Tetragonal Fe6Pt4NiPd from first principles

This crystal was modelled from Fe3Pt2Pd (P4/mmm; itself made from FePt by substitution) by replacing 50% of the Pd by Ni in an ordered pattern.

Structure relaxed by r2SCAN in a DFT program. Relaxed separately: the hybrid HSE06 and PBEsol.

Computing times, on virtual CPUs of a shared AMD EPYC server
Method | k-points | One run
r2SCAN | 8×8×8 | 2.8 min on 2 CPUs
PBEsol | 8×8×8 | 2.9 min on 1 CPU
r2SCAN (second run) | 8×8×8 | 78 s on 2 CPUs
HSE06 | 8×8×8 | 2 min on 16 CPUs
PBEsol+DMFT (w2dynamics) | 10×10×10 | not given
One run is the wall time to compute the 12-atom cell from scratch, at fixed geometry with those k-points, plus any analysis of its bands, orbitals and charges, which differs between methods. DMFT's k-points and times are for primitive cells, which can have fewer atoms, and one run covers its bands and all the iterations of its loop.

r2SCAN tends to overstate a metal's moments. HSE06 tends to make a metal's bands too wide and its moments too large, so a GGA is often nearer to measurement. Bulk Fe6Pt4NiPd was computed with parallel spins. At its relaxed geometry under PBEsol, the lower of two antiparallel starts ends within 15 meV per magnetic atom, so the true order is left open.

The crystal is tetragonal (I4/mmm). Its primitive cell in extended XYZ format, in Å:
12
Lattice="-2.699 2.699 0 -2.699 -2.699 0 2.699 0 11.099" pbc="T T T"
Fe 0 0 9.316
Fe -2.699 0 9.316
Fe 0 0 1.783
Fe -2.699 0 1.783
Fe 0 0 5.55
Fe -2.699 0 5.55
Ni -1.349 -1.349 0
Pd -1.349 1.349 0
Pt -1.349 -1.349 3.663
Pt -1.349 1.349 3.654
Pt -1.349 -1.349 7.445
Pt -1.349 1.349 7.436

Property | r2SCAN | HSE06 | PBEsol
Formation energy (eV/atom) | −0.247 | −0.441 | −0.130
Spin moment per atom (μB) | 1.77 | 1.87 | 1.61
Volume per atom (Å³) | 13.47 | 13.84 | 12.99
Bulk modulus (GPa) | n/a | n/a | 224

It has no band gap in r2SCAN, and the states at the Fermi level are mainly Fe d. It has none in HSE06 either. The machine-learned potential PET-OMat-S disagrees on the bulk modulus, giving 157 GPa. Dynamical mean-field theory (PBEsol+DMFT in w2dynamics; U = 6.6 eV and J = 0.82 eV on Fe d; U = 8.5 eV and J = 0.93 eV on Ni d; U = 5.1 eV and J = 0.7 eV on Pd d) describes the paramagnet at 600 K. Such results depend on U and J. The paramagnet is a bad metal, in which d electrons of Fe scatter too strongly to form quasiparticles, so it has no mass enhancement. It has unscreened d moments of up to 2.7 μB.

At 0 K, r2SCAN finds no imaginary vibration at the zone centre. Its r2SCAN energy of mixing from Fe3Pt2Pd and Fe3Pt2Ni in the P4/mmm structure is +5 meV/atom.